Relaxed structures from a DFT study of In on Mg's site in MgO (Fm-3m)

They can include metastable forms and reference structures, such as a clean host or a free molecule. Learned potentials proposed many of the starting structures, and made any amorphous part.

A periodic cell (InMg38O39, charge +1), relaxed in r2SCAN:
78
Lattice="-6.306 4.204 6.306 -6.306 -6.306 4.204 6.306 4.204 6.306" pbc="T T T"
O -2.096 -2.098 2.091
Mg -2.14 -0.001 2.136
O 0.001 -0.003 2.143
Mg -4.163 -4.167 4.199
O -4.201 -2.1 4.197
Mg -2.099 -2.1 4.202
Mg -4.205 -0.004 4.204
O -2.103 0 4.204
Mg 0.001 0.002 4.228
O -4.208 2.106 4.205
Mg -2.097 2.101 4.204
O 0.001 2.101 4.204
Mg 2.099 2.1 4.203
Mg -6.305 -4.169 6.341
O -4.208 -4.212 6.296
O -6.305 -2.105 6.301
Mg -4.205 -2.102 6.298
O -2.103 -2.106 6.297
Mg -6.305 -0.03 6.305
O -4.201 -0.006 6.304
Mg -2.099 -0.006 6.299
O 0.001 -0.003 6.303
O -6.305 2.054 6.301
Mg -4.163 2.061 6.302
O -2.096 2.098 6.304
Mg 0.001 2.104 6.299
O 2.098 2.098 6.304
O -8.402 -2.107 8.401
Mg -6.305 -2.101 8.408
O -4.208 -2.107 8.401
Mg -2.141 -2.105 8.365
Mg -8.403 -0.005 8.404
O -6.305 -0.006 8.404
Mg -4.206 -0.006 8.404
O -2.096 -0.008 8.409
Mg 0.001 0.038 8.367
Mg -6.305 2.061 8.44
O -4.208 2.106 8.398
Mg -2.097 2.104 8.403
O 0.001 2.105 8.403
Mg 2.1 2.104 8.403
Mg -4.163 4.203 8.442
O -2.096 4.205 8.406
Mg 0.001 4.199 8.399
O 2.098 4.205 8.406
O -10.463 -2.104 10.506
Mg -8.378 -2.104 10.505
O -6.305 -2.104 10.506
Mg -4.232 -2.104 10.506
O -2.147 -2.104 10.505
O -8.402 0 10.503
Mg -6.305 -0.006 10.508
O -4.208 0 10.503
Mg -2.14 0.037 10.505
O 0.001 0.044 10.506
O -6.305 2.101 10.504
Mg -4.205 2.104 10.508
O -2.103 2.105 10.503
Mg 0.001 2.128 10.502
O -4.201 4.205 10.51
Mg -2.099 4.2 10.51
O 0.001 4.204 10.507
O -2.096 6.31 10.512
Mg 0.001 6.267 10.466
Mg -8.403 -0.002 12.604
O -6.305 -0.003 12.603
Mg -4.206 -0.002 12.604
O -2.096 -0.008 12.601
Mg -6.305 2.097 12.579
O -4.201 2.098 12.603
Mg -2.099 2.102 12.604
Mg -4.205 4.198 12.605
O -2.103 4.198 12.61
Mg -2.141 6.266 12.608
In 0.001 8.406 12.608
O -6.305 2.101 14.664
Mg -4.163 2.099 14.671
O -4.208 4.196 14.715

A periodic cell (InMg38O39, charge -1), relaxed in r2SCAN:
78
Lattice="-6.306 4.204 6.306 -6.306 -6.306 4.204 6.306 4.204 6.306" pbc="T T T"
O -2.115 -2.104 2.096
Mg -2.122 0.001 2.106
O -0.004 0.001 2.354
Mg -4.199 -4.196 4.196
O -4.191 -2.081 4.192
Mg -2.112 -2.092 4.192
Mg -4.211 0.005 4.211
O -2.131 0.006 4.222
O -4.208 2.101 4.2
Mg -2.105 2.101 4.205
O -0.007 2.126 4.224
Mg 2.09 2.1 4.206
Mg -0.01 0.012 4.276
Mg -6.314 -4.201 6.308
O -4.208 -4.207 6.302
O -6.315 -2.101 6.314
Mg -4.21 -2.111 6.291
O -2.13 -2.112 6.278
Mg -6.315 -0.081 6.316
O -4.193 -0.026 6.31
Mg -2.114 -0.014 6.309
O -0.01 0.009 6.296
O -6.31 1.839 6.306
Mg -4.199 2.09 6.305
O -2.085 2.076 6.305
Mg -0.007 2.091 6.308
O 2.07 2.076 6.306
O -0.009 4.202 6.302
Mg 2.012 4.202 6.302
O -8.392 -2.108 8.379
Mg -6.314 -2.109 8.396
O -4.236 -2.109 8.38
Mg -2.122 -2.106 8.394
Mg -8.411 -0.008 8.404
O -6.314 -0.026 8.43
Mg -4.217 -0.009 8.405
O -2.113 -0.002 8.405
Mg -0.008 0.005 8.398
Mg -6.316 2.093 8.408
O -4.21 2.099 8.402
Mg -2.106 2.106 8.402
O -0.01 2.124 8.379
Mg 2.087 2.108 8.402
Mg -4.197 4.204 8.413
O -2.084 4.206 8.428
Mg -0.006 4.207 8.413
O 2.071 4.207 8.43
O -10.259 -2.104 10.505
Mg -8.337 -2.103 10.506
O -2.374 -2.102 10.507
In -0.01 -2.105 10.504
O -8.391 0.023 10.501
Mg -6.313 0.006 10.5
O -4.237 0.024 10.501
Mg -2.123 0.007 10.503
O -0.003 0.258 10.502
O -6.314 2.089 10.51
Mg -4.209 2.112 10.498
O -2.128 2.122 10.497
Mg -0.008 2.179 10.492
O -4.193 4.21 10.529
Mg -2.114 4.209 10.517
O -0.01 4.199 10.494
O -2.113 6.306 10.507
Mg -0.007 6.3 10.5
Mg -6.315 2.086 12.529
Mg -8.41 -0.003 12.602
O -6.314 -0.028 12.583
Mg -4.217 -0.002 12.6
O -2.113 -0.003 12.607
O -4.193 2.093 12.583
Mg -2.114 2.093 12.596
Mg -4.211 4.191 12.615
O -2.131 4.179 12.615
Mg -2.121 6.295 12.611
O -6.31 2.099 14.45
Mg -4.199 2.098 14.699
O -4.208 4.203 14.711

A periodic cell (InMg38O39, atomic moments summing to 0.8 μB), relaxed in r2SCAN:
78
Lattice="-6.306 4.204 6.306 -6.306 -6.306 4.204 6.306 4.204 6.306" pbc="T T T"
O -2.1 -2.101 2.094
Mg -2.132 0 2.126
O 0.001 0 2.244
Mg -4.172 -4.177 4.198
O -4.193 -2.09 4.194
Mg -2.101 -2.096 4.198
Mg -4.203 0 4.208
O -2.111 0.003 4.213
Mg 0.001 0.008 4.245
O -4.204 2.103 4.203
Mg -2.097 2.101 4.204
O 0.001 2.115 4.212
Mg 2.099 2.101 4.204
Mg -6.305 -4.178 6.328
O -4.204 -4.209 6.299
O -6.305 -2.098 6.306
Mg -4.202 -2.105 6.293
O -2.111 -2.109 6.288
Mg -6.305 -0.047 6.311
O -4.193 -0.015 6.307
Mg -2.101 -0.01 6.303
O 0.001 0.001 6.295
O -6.305 1.951 6.304
Mg -4.172 2.072 6.303
O -2.086 2.087 6.305
Mg 0.001 2.098 6.301
O 2.088 2.087 6.305
O 0.001 4.202 6.302
O -8.392 -2.107 8.391
Mg -6.305 -2.103 8.402
O -4.218 -2.107 8.391
Mg -2.131 -2.106 8.375
Mg -8.403 -0.007 8.405
O -6.305 -0.015 8.418
Mg -4.207 -0.007 8.405
O -2.1 -0.005 8.406
Mg 0.001 0.025 8.376
Mg -6.305 2.073 8.431
O -4.204 2.103 8.4
Mg -2.097 2.105 8.403
O 0.001 2.113 8.389
Mg 2.099 2.105 8.403
Mg -4.172 4.204 8.432
O -2.086 4.205 8.416
Mg 0.001 4.201 8.406
O 2.088 4.205 8.416
O -10.36 -2.104 10.505
Mg -8.358 -2.104 10.506
Mg -4.251 -2.104 10.506
O -2.25 -2.104 10.505
O -8.392 0.011 10.502
Mg -6.305 0 10.507
O -4.218 0.011 10.502
Mg -2.132 0.026 10.504
O 0.001 0.147 10.503
O -6.305 2.097 10.512
Mg -4.203 2.108 10.504
O -2.111 2.114 10.5
Mg 0.001 2.146 10.496
O -4.193 4.207 10.519
Mg -2.101 4.204 10.514
O 0.001 4.196 10.502
O -2.1 6.307 10.508
Mg 0.001 6.277 10.479
Mg -8.403 -0.003 12.603
O -6.305 -0.017 12.595
Mg -4.207 -0.003 12.603
O -2.1 -0.005 12.605
Mg -6.305 2.09 12.562
O -4.193 2.095 12.594
Mg -2.101 2.099 12.6
Mg -4.203 4.194 12.609
O -2.111 4.189 12.613
Mg -2.132 6.276 12.609
O -6.305 2.098 14.562
Mg -4.172 2.098 14.681
O -4.204 4.199 14.713
In -6.304 2.1 16.81

A periodic cell (InMg79O80, charge +1), relaxed in r2SCAN:
160
Lattice="-4.204 8.408 8.408 -8.408 8.408 -4.204 -4.204 -8.408 8.408" pbc="T T T"
O -4.204 4.204 -2.102
Mg -8.409 6.263 -2.06
O -6.313 6.311 -2.108
O -8.409 8.408 -2.056
In 0 0 0
O -4.21 2.104 -0.001
Mg -2.145 2.145 -0.001
Mg -8.408 4.196 0.009
O -6.309 4.205 -0.001
Mg -4.213 4.212 0
O -8.409 6.304 0.006
Mg -6.304 6.303 0.009
Mg -8.41 8.408 0.034
Mg -6.306 0 2.102
O -4.209 0 2.101
Mg -2.144 0 2.144
O -10.516 2.096 2.109
Mg -8.399 2.105 2.1
O -6.306 2.102 2.102
Mg -4.213 2.105 2.104
O -2.096 2.096 2.095
Mg -10.507 4.213 2.1
O -8.409 4.202 2.105
Mg -6.306 4.204 2.102
O -4.203 4.202 2.099
O -10.51 6.308 2.103
Mg -8.409 6.304 2.106
O -6.306 6.306 2.102
Mg -10.514 8.408 2.107
O -8.409 8.408 2.105
Mg -6.306 8.408 2.102
O -10.51 10.508 2.103
Mg -8.409 10.512 2.106
Mg -10.507 12.603 2.1
O -2.102 -4.204 4.204
Mg -6.302 -2.104 4.204
O -4.202 -2.1 4.201
Mg -2.106 -2.105 4.212
O -10.464 0 4.204
Mg -8.374 0 4.206
O -6.303 0 4.205
Mg -4.212 0 4.212
O -2.104 0 4.209
Mg -10.468 2.145 4.205
O -8.402 2.103 4.205
Mg -6.302 2.104 4.205
O -4.202 2.1 4.201
Mg -2.106 2.105 4.212
O -10.508 4.211 4.205
Mg -8.399 4.212 4.204
O -6.303 4.206 4.205
Mg -4.204 4.196 4.195
O -2.102 4.204 4.204
Mg -10.509 6.311 4.204
O -8.405 6.308 4.206
Mg -6.308 6.303 4.195
O -4.203 6.304 4.198
O -10.51 8.408 4.204
Mg -8.415 8.408 4.196
O -6.305 8.408 4.199
Mg -10.509 10.505 4.204
O -8.405 10.508 4.206
O -10.508 12.605 4.205
Mg -6.308 -4.195 6.302
O -4.203 -4.197 6.304
Mg -8.4 -2.105 6.31
O -6.305 -2.101 6.306
Mg -4.204 -2.097 6.304
Mg -10.468 0 6.348
O -8.403 0 6.308
Mg -6.301 0 6.31
O -4.204 0 6.306
Mg -12.613 2.145 6.348
O -10.517 2.096 6.3
Mg -8.4 2.105 6.309
O -6.305 2.1 6.306
Mg -4.204 2.097 6.305
O -12.613 4.21 6.308
Mg -10.508 4.213 6.309
O -8.408 4.204 6.306
Mg -6.308 4.195 6.303
O -4.203 4.197 6.304
Mg -12.612 6.311 6.308
O -10.511 6.308 6.306
Mg -8.416 6.303 6.303
O -6.299 6.312 6.312
Mg -4.203 6.263 6.264
O -12.612 8.408 6.306
Mg -10.515 8.408 6.302
O -8.413 8.408 6.304
Mg -6.348 8.408 6.264
Mg -12.612 10.505 6.308
O -10.511 10.508 6.306
Mg -8.416 10.513 6.303
O -12.613 12.605 6.308
Mg -10.508 12.603 6.31
O -4.204 -6.259 8.408
O -6.308 -4.197 8.407
Mg -4.204 -4.167 8.408
O -8.411 -2.1 8.406
Mg -6.308 -2.097 8.408
O -4.204 -2.096 8.408
O -10.511 0 8.413
Mg -8.401 0 8.416
O -6.306 0 8.408
Mg -4.204 0 8.408
O -12.613 2.104 8.414
Mg -10.508 2.105 8.417
O -8.411 2.1 8.406
Mg -6.308 2.097 8.408
O -4.204 2.096 8.408
Mg -12.612 4.212 8.417
O -10.513 4.202 8.407
Mg -8.417 4.196 8.408
O -6.308 4.197 8.407
Mg -4.204 4.167 8.408
O -12.614 6.308 8.411
Mg -10.514 6.304 8.408
O -8.414 6.304 8.407
Mg -6.348 6.263 8.407
O -4.204 6.259 8.408
Mg -12.604 8.408 8.401
O -10.513 8.408 8.407
Mg -8.442 8.408 8.406
O -6.352 8.408 8.408
O -12.614 10.508 8.411
Mg -10.514 10.512 8.408
Mg -6.309 -4.195 10.512
Mg -8.408 -2.104 10.506
O -6.306 -2.1 10.509
O -8.407 0 10.507
Mg -6.302 0 10.505
O -10.51 2.102 10.51
Mg -8.408 2.104 10.506
O -6.306 2.1 10.509
O -12.613 4.205 10.513
Mg -10.51 4.204 10.51
O -8.407 4.206 10.507
Mg -6.309 4.195 10.512
O -14.72 6.312 10.517
Mg -12.603 6.303 10.508
O -10.51 6.306 10.51
Mg -8.417 6.303 10.512
O -6.3 6.312 10.503
Mg -14.672 8.408 10.468
O -12.607 8.408 10.511
Mg -6.303 -2.105 12.604
Mg -8.406 0 12.578
O -6.304 0 12.607
Mg -10.512 2.105 12.603
O -8.407 2.104 12.606
Mg -6.303 2.105 12.604
Mg -12.603 4.196 12.612
O -10.507 4.202 12.613
Mg -8.408 4.212 12.603
Mg -14.672 6.263 12.613
O -12.606 6.304 12.613
O -8.408 0 14.668
O -10.503 2.096 14.72
Mg -8.407 2.145 14.672

A periodic cell (InMg38O39, charge +1), relaxed in HSE06:
78
Lattice="-6.306 4.204 6.306 -6.306 -6.306 4.204 6.306 4.204 6.306" pbc="T T T"
O -2.096 -2.098 2.092
Mg -2.14 -0.001 2.136
O 0.001 -0.002 2.134
Mg -4.163 -4.168 4.199
O -4.202 -2.1 4.197
Mg -2.099 -2.1 4.202
Mg -4.205 -0.004 4.204
O -2.102 0 4.204
Mg 0.001 0.002 4.225
O -4.208 2.105 4.205
Mg -2.098 2.101 4.203
O 0.001 2.101 4.203
Mg 2.1 2.101 4.203
Mg -6.305 -4.168 6.34
O -4.208 -4.211 6.296
O -6.305 -2.104 6.3
Mg -4.205 -2.102 6.297
O -2.102 -2.106 6.297
Mg -6.305 -0.028 6.306
O -4.202 -0.006 6.304
Mg -2.099 -0.006 6.299
O 0.001 -0.004 6.301
O -6.305 2.063 6.302
Mg -4.163 2.062 6.303
O -2.096 2.098 6.304
Mg 0.001 2.104 6.298
O 2.098 2.098 6.304
O -8.402 -2.106 8.401
Mg -6.305 -2.1 8.407
O -4.208 -2.106 8.402
Mg -2.14 -2.105 8.365
Mg -8.404 -0.005 8.404
O -6.305 -0.005 8.405
Mg -4.206 -0.005 8.404
O -2.096 -0.008 8.409
Mg 0.001 0.036 8.366
Mg -6.305 2.062 8.441
O -4.208 2.106 8.398
Mg -2.098 2.103 8.403
O 0.001 2.104 8.402
Mg 2.1 2.103 8.403
Mg -4.163 4.203 8.442
O -2.096 4.204 8.406
Mg 0.001 4.198 8.4
O 2.098 4.204 8.406
O -10.472 -2.104 10.506
Mg -8.38 -2.104 10.506
O -6.305 -2.104 10.506
Mg -4.23 -2.104 10.506
O -2.138 -2.104 10.505
O -8.402 0 10.503
Mg -6.305 -0.006 10.509
O -4.208 0 10.503
Mg -2.14 0.036 10.505
O 0.001 0.035 10.505
O -6.305 2.102 10.506
Mg -4.205 2.104 10.508
O -2.102 2.104 10.503
Mg 0.001 2.126 10.501
O -4.202 4.205 10.51
Mg -2.099 4.2 10.51
O 0.001 4.202 10.507
O -2.096 6.309 10.511
Mg 0.001 6.267 10.467
Mg -8.404 -0.003 12.604
O -6.305 -0.003 12.604
Mg -4.206 -0.003 12.604
O -2.096 -0.007 12.602
Mg -6.305 2.096 12.582
O -4.202 2.098 12.603
Mg -2.099 2.102 12.603
Mg -4.205 4.198 12.605
O -2.102 4.198 12.61
Mg -2.14 6.266 12.609
O -6.305 2.1 14.673
Mg -4.163 2.099 14.671
O -4.208 4.196 14.715
In -6.305 2.1 16.812

A periodic cell (InMg38O39, charge -1), relaxed in HSE06:
78
Lattice="-6.306 4.204 6.306 -6.306 -6.306 4.204 6.306 4.204 6.306" pbc="T T T"
O -2.113 -2.102 2.096
Mg -2.125 0.002 2.108
O -0.006 0.001 2.341
Mg -4.197 -4.194 4.196
O -4.19 -2.081 4.191
Mg -2.112 -2.091 4.194
Mg -4.21 0.003 4.211
O -2.131 0.007 4.221
O -4.209 2.101 4.201
Mg -2.104 2.101 4.207
O -0.008 2.129 4.222
Mg 2.088 2.1 4.207
Mg -0.008 0.014 4.27
Mg -6.314 -4.197 6.309
O -4.209 -4.207 6.301
O -6.314 -2.097 6.314
Mg -4.209 -2.109 6.29
O -2.131 -2.112 6.28
Mg -6.314 -0.075 6.317
O -4.191 -0.025 6.31
Mg -2.112 -0.014 6.307
O -0.008 0.01 6.293
O -6.312 1.853 6.306
Mg -4.197 2.088 6.306
O -2.086 2.075 6.307
Mg -0.008 2.091 6.305
O 2.07 2.074 6.307
Mg 2.018 4.202 6.301
In 6.297 4.202 6.302
O -8.392 -2.109 8.378
Mg -6.314 -2.107 8.395
O -4.236 -2.109 8.378
Mg -2.125 -2.107 8.393
Mg -8.41 -0.009 8.404
O -6.314 -0.024 8.432
Mg -4.218 -0.01 8.404
O -2.112 -0.004 8.405
Mg -0.007 0.006 8.395
Mg -6.314 2.092 8.412
O -4.209 2.101 8.402
Mg -2.105 2.107 8.403
O -0.009 2.122 8.375
Mg 2.087 2.108 8.403
Mg -4.196 4.206 8.415
O -2.086 4.207 8.429
Mg -0.008 4.205 8.412
O 2.07 4.208 8.429
O -10.272 -2.103 10.506
Mg -8.342 -2.104 10.506
O -6.315 -2.104 10.506
O -2.361 -2.103 10.507
O -8.392 0.024 10.5
Mg -6.314 0.007 10.502
O -4.237 0.024 10.5
Mg -2.126 0.009 10.502
O -0.006 0.244 10.502
O -6.314 2.089 10.513
Mg -4.209 2.112 10.5
O -2.13 2.122 10.497
Mg -0.007 2.172 10.491
O -4.191 4.21 10.528
Mg -2.113 4.207 10.518
O -0.008 4.195 10.493
O -2.112 6.306 10.507
Mg -0.007 6.296 10.498
Mg -6.314 2.085 12.536
Mg -8.41 -0.002 12.6
O -6.314 -0.03 12.585
Mg -4.218 -0.002 12.6
O -2.113 -0.003 12.606
O -4.191 2.092 12.585
Mg -2.113 2.095 12.595
Mg -4.21 4.19 12.613
O -2.131 4.18 12.616
Mg -2.124 6.293 12.611
O -6.312 2.098 14.465
Mg -4.197 2.097 14.697
O -4.208 4.201 14.711

A periodic cell (InMg38O39, net moment 1 μB), relaxed in HSE06:
78
Lattice="-6.306 4.204 6.306 -6.306 -6.306 4.204 6.306 4.204 6.306" pbc="T T T"
O -2.1 -2.101 2.094
Mg -2.132 0 2.126
O 0.001 0 2.244
Mg -4.172 -4.177 4.198
O -4.193 -2.09 4.194
Mg -2.101 -2.096 4.198
Mg -4.203 0 4.208
O -2.111 0.003 4.213
Mg 0.001 0.008 4.245
O -4.204 2.103 4.203
Mg -2.097 2.101 4.204
O 0.001 2.115 4.212
Mg 2.099 2.101 4.204
Mg -6.305 -4.178 6.328
O -4.204 -4.209 6.299
O -6.305 -2.098 6.306
Mg -4.202 -2.105 6.293
O -2.111 -2.109 6.288
Mg -6.305 -0.047 6.311
O -4.193 -0.015 6.307
Mg -2.101 -0.01 6.303
O 0.001 0.001 6.295
O -6.305 1.951 6.304
Mg -4.172 2.072 6.303
O -2.086 2.087 6.305
Mg 0.001 2.098 6.301
O 2.088 2.087 6.305
O 0.001 4.202 6.302
O -8.392 -2.107 8.391
Mg -6.305 -2.103 8.402
O -4.218 -2.107 8.391
Mg -2.131 -2.106 8.375
Mg -8.403 -0.007 8.405
O -6.305 -0.015 8.418
Mg -4.207 -0.007 8.405
O -2.1 -0.005 8.406
Mg 0.001 0.025 8.376
Mg -6.305 2.073 8.431
O -4.204 2.103 8.4
Mg -2.097 2.105 8.403
O 0.001 2.113 8.389
Mg 2.099 2.105 8.403
Mg -4.172 4.204 8.432
O -2.086 4.205 8.416
Mg 0.001 4.201 8.406
O 2.088 4.205 8.416
O -10.36 -2.104 10.505
Mg -8.358 -2.104 10.506
Mg -4.251 -2.104 10.506
O -2.25 -2.104 10.505
O -8.392 0.011 10.502
Mg -6.305 0 10.507
O -4.218 0.011 10.502
Mg -2.132 0.026 10.504
O 0.001 0.147 10.503
O -6.305 2.097 10.512
Mg -4.203 2.108 10.504
O -2.111 2.114 10.5
Mg 0.001 2.146 10.496
O -4.193 4.207 10.519
Mg -2.101 4.204 10.514
O 0.001 4.196 10.502
O -2.1 6.307 10.508
Mg 0.001 6.277 10.479
Mg -8.403 -0.003 12.603
O -6.305 -0.017 12.595
Mg -4.207 -0.003 12.603
O -2.1 -0.005 12.605
Mg -6.305 2.09 12.562
O -4.193 2.095 12.594
Mg -2.101 2.099 12.6
Mg -4.203 4.194 12.609
O -2.111 4.189 12.613
Mg -2.132 6.276 12.609
O -6.305 2.098 14.562
Mg -4.172 2.098 14.681
O -4.204 4.199 14.713
In -6.304 2.1 16.81

A periodic cell (InMg38O39, charge +1), relaxed in DD-RSH-CAM:
78
Lattice="-6.306 4.204 6.306 -6.306 -6.306 4.204 6.306 4.204 6.306" pbc="T T T"
O -2.097 -2.099 2.093
Mg -2.142 -0.001 2.137
O 0.001 -0.002 2.128
Mg -4.162 -4.166 4.198
O -4.201 -2.101 4.197
Mg -2.099 -2.1 4.203
Mg -4.205 -0.005 4.204
O -2.103 0 4.203
Mg 0.001 0.002 4.224
O -4.207 2.104 4.205
Mg -2.097 2.101 4.203
O 0.001 2.102 4.202
Mg 2.099 2.101 4.203
Mg -6.305 -4.167 6.342
O -4.207 -4.21 6.296
O -6.305 -2.104 6.301
Mg -4.205 -2.1 6.298
O -2.103 -2.106 6.298
Mg -6.305 -0.027 6.305
O -4.201 -0.005 6.304
Mg -2.099 -0.006 6.298
O 0.001 -0.003 6.302
O -6.305 2.069 6.301
Mg -4.162 2.061 6.303
O -2.097 2.098 6.304
Mg 0.001 2.105 6.297
O 2.099 2.098 6.304
O -8.403 -2.106 8.401
Mg -6.305 -2.099 8.408
O -4.207 -2.106 8.401
Mg -2.142 -2.105 8.364
Mg -8.403 -0.005 8.404
O -6.305 -0.004 8.405
Mg -4.207 -0.005 8.404
O -2.097 -0.007 8.408
Mg 0.001 0.038 8.364
Mg -6.305 2.06 8.442
O -4.207 2.106 8.399
Mg -2.097 2.104 8.403
O 0.001 2.103 8.402
Mg 2.1 2.104 8.403
Mg -4.162 4.203 8.443
O -2.097 4.204 8.406
Mg 0.001 4.197 8.399
O 2.099 4.204 8.406
O -10.479 -2.104 10.505
Mg -8.382 -2.104 10.506
O -6.305 -2.104 10.506
Mg -4.228 -2.104 10.506
O -2.131 -2.104 10.505
O -8.403 0 10.503
Mg -6.305 -0.007 10.51
O -4.207 0 10.504
Mg -2.142 0.038 10.504
O 0.001 0.029 10.506
O -6.305 2.101 10.505
Mg -4.205 2.104 10.509
O -2.103 2.103 10.504
Mg 0.001 2.125 10.502
O -4.201 4.204 10.509
Mg -2.099 4.199 10.51
O 0.001 4.202 10.506
O -2.097 6.308 10.511
Mg 0.001 6.265 10.465
Mg -8.403 -0.003 12.604
O -6.305 -0.004 12.605
Mg -4.206 -0.003 12.604
O -2.097 -0.006 12.602
Mg -6.305 2.096 12.583
O -4.201 2.098 12.604
Mg -2.099 2.104 12.604
Mg -4.205 4.198 12.604
O -2.103 4.199 12.61
Mg -2.142 6.265 12.609
O -6.305 2.1 14.679
Mg -4.162 2.099 14.67
O -4.207 4.197 14.714
In -6.305 2.1 16.812

A periodic cell (InMg38O39, charge -1), relaxed in DD-RSH-CAM:
78
Lattice="-6.306 4.204 6.306 -6.306 -6.306 4.204 6.306 4.204 6.306" pbc="T T T"
O -2.114 -2.102 2.098
Mg -2.13 0.003 2.112
O -0.005 0.002 2.344
Mg -4.192 -4.189 4.194
O -4.188 -2.081 4.191
Mg -2.112 -2.091 4.197
Mg -4.21 0.001 4.212
O -2.133 0.007 4.222
O -4.208 2.099 4.201
Mg -2.103 2.101 4.208
O -0.008 2.131 4.223
Mg 2.087 2.1 4.208
Mg -0.008 0.014 4.266
Mg -6.314 -4.191 6.313
O -4.208 -4.205 6.301
O -6.314 -2.092 6.316
Mg -4.209 -2.106 6.29
O -2.133 -2.113 6.279
Mg -6.314 -0.071 6.317
O -4.188 -0.025 6.31
Mg -2.112 -0.014 6.304
O -0.008 0.012 6.288
O -6.312 1.85 6.307
Mg -4.192 2.084 6.307
O -2.084 2.073 6.308
Mg -0.008 2.092 6.304
O 2.068 2.073 6.308
Mg 2.02 4.202 6.301
O -8.39 -2.11 8.377
Mg -6.314 -2.106 8.396
O -4.238 -2.11 8.377
Mg -2.13 -2.109 8.389
Mg -8.409 -0.01 8.404
O -6.314 -0.025 8.435
Mg -4.219 -0.011 8.404
O -2.113 -0.004 8.403
Mg -0.007 0.01 8.389
Mg -6.314 2.088 8.418
O -4.209 2.101 8.405
Mg -2.104 2.108 8.403
O -0.009 2.123 8.373
Mg 2.086 2.109 8.403
Mg -4.191 4.207 8.419
O -2.084 4.208 8.431
Mg -0.007 4.204 8.412
O 2.068 4.208 8.431
O -10.269 -2.103 10.506
Mg -8.345 -2.104 10.506
O -6.315 -2.104 10.506
O -2.364 -2.103 10.507
In -0.008 -2.104 10.506
O -8.39 0.026 10.499
Mg -6.314 0.006 10.503
O -4.239 0.026 10.499
Mg -2.13 0.013 10.501
O -0.005 0.247 10.501
O -6.314 2.087 10.518
Mg -4.209 2.112 10.503
O -2.132 2.122 10.496
Mg -0.007 2.168 10.49
O -4.188 4.211 10.528
Mg -2.113 4.205 10.518
O -0.009 4.19 10.491
O -2.113 6.304 10.507
Mg -0.007 6.29 10.494
Mg -6.314 2.084 12.54
Mg -8.409 -0.002 12.599
O -6.314 -0.033 12.585
Mg -4.22 -0.002 12.599
O -2.114 -0.001 12.606
O -4.188 2.092 12.584
Mg -2.113 2.097 12.595
Mg -4.21 4.19 12.61
O -2.133 4.18 12.617
Mg -2.129 6.289 12.613
O -6.311 2.097 14.462
Mg -4.192 2.095 14.693
O -4.208 4.201 14.708

A periodic cell (InMg38O39, net moment 1 μB), relaxed in DD-RSH-CAM:
78
Lattice="-6.306 4.204 6.306 -6.306 -6.306 4.204 6.306 4.204 6.306" pbc="T T T"
O -2.101 -2.103 2.096
Mg -2.133 0 2.127
O 0.001 -0.002 2.236
Mg -4.17 -4.176 4.195
O -4.19 -2.093 4.193
Mg -2.1 -2.097 4.2
Mg -4.203 -0.005 4.205
O -2.113 0.002 4.21
Mg 0.002 0.006 4.237
O -4.202 2.1 4.201
Mg -2.095 2.1 4.204
O 0.001 2.116 4.21
Mg 2.098 2.1 4.204
Mg -6.304 -4.177 6.329
O -4.202 -4.207 6.298
O -6.305 -2.097 6.308
Mg -4.203 -2.102 6.293
O -2.114 -2.11 6.289
Mg -6.305 -0.042 6.308
O -4.19 -0.014 6.305
Mg -2.1 -0.01 6.298
O 0.001 0.005 6.292
O -6.305 1.958 6.301
Mg -4.169 2.069 6.303
O -2.086 2.086 6.303
Mg 0.002 2.099 6.297
O 2.09 2.086 6.303
O -8.392 -2.108 8.388
Mg -6.304 -2.101 8.403
O -4.216 -2.108 8.389
Mg -2.133 -2.107 8.372
Mg -8.401 -0.008 8.403
O -6.304 -0.013 8.419
Mg -4.208 -0.008 8.403
O -2.101 -0.005 8.403
Mg 0.002 0.027 8.372
Mg -6.305 2.07 8.432
O -4.202 2.102 8.402
Mg -2.095 2.105 8.401
O 0.001 2.111 8.386
Mg 2.098 2.105 8.401
Mg -4.17 4.204 8.433
O -2.086 4.204 8.416
Mg 0.002 4.198 8.402
O 2.09 4.204 8.416
O -10.368 -2.105 10.504
Mg -8.366 -2.105 10.504
O -6.305 -2.105 10.504
Mg -4.243 -2.105 10.504
O -2.241 -2.105 10.505
O -8.393 0.011 10.501
Mg -6.305 -0.003 10.507
O -4.217 0.011 10.501
Mg -2.134 0.028 10.502
O 0.001 0.138 10.503
O -6.304 2.092 10.513
Mg -4.203 2.107 10.507
O -2.113 2.111 10.499
Mg 0.002 2.138 10.496
O -4.19 4.206 10.516
Mg -2.1 4.199 10.511
O 0.002 4.194 10.496
O -2.101 6.304 10.507
Mg 0.001 6.273 10.475
Mg -8.401 -0.004 12.601
O -6.304 -0.019 12.595
Mg -4.208 -0.004 12.601
O -2.101 -0.003 12.604
Mg -6.305 2.091 12.568
O -4.19 2.094 12.595
Mg -2.1 2.102 12.599
Mg -4.203 4.194 12.604
O -2.113 4.19 12.611
Mg -2.133 6.273 12.609
O -6.305 2.099 14.569
Mg -4.17 2.096 14.678
O -4.202 4.199 14.709
In -6.305 2.1 16.811
